Ag2CuAl2 (Imm2)

The starting structure is that of Ag (Fm-3m), with 2/5 of the Ag replaced by Al and 1/5 of the Ag replaced by Cu in one ordered arrangement.

Method
The geometry is from r2SCAN (our DFT code, 500 eV cutoff) under symmetry constraints. Values from PBEsol (our DFT code) and the machine-learned potential PET-OMat-S follow a separate relaxation.

Computing times, on virtual CPUs of a shared AMD EPYC server
Method | k-points | One run
r2SCAN (our DFT code) | 13×13×13 | 2.5 min on 1 CPU
r2SCAN (VASP) | 13×13×13 | not given
PBEsol (our DFT code) | 13×13×13 | 1.7 min on 1 CPU
r2SCAN+SOC (our DFT code) | 13×13×13 | 2.9 min on 2 CPUs
SCAN+rVV10 (VASP) | 13×13×13 | not given
HSE06 (our DFT code) | 12×12×12 | 74 s on 16 CPUs
PET-OMat-S | n/a | under 1 s on 1 CPU
One run is the wall time to compute the 5-atom cell from scratch, at fixed geometry with those k-points, plus any analysis of its bands, orbitals and charges, which differs between methods.

The density of states is a broadened average over interpolated bands, and can be 20% or more from the value at the Fermi level itself.

Structure
The crystal is orthorhombic, Imm2 (No. 44), with a = 2.933 Å, b = 3.774 Å, c = 13.865 Å. Its sites are Al 2a (0, 0, 0.1978), 2a (0, 0, 0.5910); Cu 2a (0, 0, 0.0127); Ag 2a (0, 0, 0.4057), 2a (0, 0, 0.7928).

Properties
Property | Method and value
Formation energy (eV/atom) | r2SCAN gives −0.042, PBEsol gives −0.080, PET-OMat-S gives −0.072
Volume per atom (Å³) | r2SCAN gives 15.35, PBEsol gives 15.12, PET-OMat-S gives 15.77
Bulk modulus (GPa) | PBEsol gives 115, PET-OMat-S gives 95
Density of states at E_F (states/eV per atom) | r2SCAN gives 0.29, PBEsol gives 0.30
Shear modulus (GPa) | PBEsol gives 35, PET-OMat-S gives 33
Debye temperature from elasticity (K) | PBEsol gives 296, PET-OMat-S gives 290
Highest phonon at Γ (cm⁻¹) | PBEsol gives 314, PET-OMat-S gives 308

It has no band gap in r2SCAN. It has none in HSE06 either.

Stability
At 0 K, PBEsol finds no imaginary vibration at the zone centre.